Crystal record: IrRhPt6 (P-6m2)

This crystal was modelled from IrRhCu6 (P-6m2; itself made from RhCu3 by substitution) by replacing Cu by Pt.

Method
The geometry is from r2SCAN (our DFT code, 500 eV cutoff) under symmetry constraints. Single-point runs followed with r2SCAN+SOC (our DFT code). Values from the machine-learned potential PET-OMAD-S follow a separate relaxation.

Computing times, on virtual CPUs of a shared Intel Xeon (Granite Rapids) server
Method | k-points | One run
r2SCAN (our DFT code) | 8×8×9 | 3.8 min on 1 CPU
r2SCAN (VASP) | 8×8×9 | not given
r2SCAN+SOC (our DFT code) | 8×8×9 | 8 min on 2 CPUs
PET-OMAD-S | n/a | under 1 s on 1 CPU
One run is the wall time to compute the 8-atom cell from scratch, at fixed geometry with those k-points, plus any analysis of its bands, orbitals and charges, which differs between methods.

The density of states is a broadened average over interpolated bands, and can be 20% or more from the value at the Fermi level itself.

Structure
data_IrRhPt6
_symmetry_space_group_name_H-M 'P-6m2'
_symmetry_Int_Tables_number 187
_cell_length_a 5.462
_cell_length_b 5.462
_cell_length_c 4.661
_cell_angle_alpha 90
_cell_angle_beta 90
_cell_angle_gamma 120
loop_
_atom_site_label
_atom_site_fract_x
_atom_site_fract_y
_atom_site_fract_z
Pt1 0.3369 0.1684 0.5
Pt2 0.1675 0.3349 0
Rh1 0.3333 0.6667 0.5
Ir1 0.6667 0.3333 0

Properties
Property | r2SCAN | r2SCAN+SOC | PET-OMAD-S
Formation energy (eV/atom) | 0.105 | n/a | 0.086
Volume per atom (Å³) | 15.05 | n/a | 14.75
Bulk modulus (GPa) | n/a | n/a | 284
Density of states at E_F (states/eV per atom) | 1.75 | 1.56 | n/a

It has no band gap in r2SCAN, and the states at the Fermi level are mainly Pt d.

Stability
At 0 K, PET-OMAD-S finds no imaginary vibration in a supercell of 64 atoms. In r2SCAN it is unstable against its elements.